Computed properties of NaZn2AlSe4 (Ama2)

NaZn2AlSe4 was built from NaMg2AlSe4 (I-42m) by replacing Mg by Zn, then rearranging the Na and Zn atoms into a pattern of space group Ama2.

Method
The geometry is from PBEsol (VASP, 450 eV cutoff) under symmetry constraints. Single-point runs followed with the hybrid HSE06 (VASP) and r2SCAN (GPAW). Values from the machine-learned potential PET-OMAD-S follow a separate relaxation.

Computing times, on virtual CPUs of a shared Intel Xeon server
Method | k-points | One run
PBEsol (VASP) | 4×4×3 | not given
r2SCAN (GPAW) | 4×4×3 | 14 min on 6 CPUs
r2SCANh (VASP) | 2×2×2 | not given
HSE06 (VASP) | 2×2×2 | not given
PET-OMAD-S | n/a | under 1 s on 1 CPU
One run is the wall time to compute the 16-atom cell from scratch, at fixed geometry with those k-points, plus any analysis of its bands, orbitals and charges, which differs between methods.

Structure
data_NaZn2AlSe4
_symmetry_space_group_name_H-M 'Ama2'
_symmetry_Int_Tables_number 40
_cell_length_a 7.984
_cell_length_b 8.151
_cell_length_c 11.975
_cell_angle_alpha 90
_cell_angle_beta 90
_cell_angle_gamma 90
loop_
_atom_site_label
_atom_site_fract_x
_atom_site_fract_y
_atom_site_fract_z
Zn1 0.25 0.2373 0.7516
Na1 0 0 0.4958
Zn2 0 0 0.9984
Al1 0.25 0.2666 0.2502
Se1 0.25 0.4979 0.1381
Se2 0.25 0.0069 0.1304
Se3 0.005 0.2644 0.3677

Na has 4 Se at 2.62 to 2.65 Å; Al has 4 Se at 2.31 to 2.56 Å; Zn has 4 Se at 2.38 to 2.63 Å.

Properties
Property | Method and value
Band gap (eV) | PBEsol gives 0.68, HSE06 gives 1.87, r2SCAN gives 1.32
Formation energy (eV/atom) | PBEsol gives −0.726, PET-OMAD-S gives −0.731
Volume per atom (Å³) | PBEsol gives 24.35, PET-OMAD-S gives 24.40
Harmonic-mean electron mass (m_e) | PBEsol gives 0.122, r2SCAN gives 0.159

In PBEsol the gap is direct in this ordered cell; the valence edge is mainly Se p; the conduction edge is mainly Zn s and Se s.

Stability
At 0 K, PET-OMAD-S finds it unstable against strain. In PBEsol another ordering, of space group Fmm2, lies 56 meV/atom lower.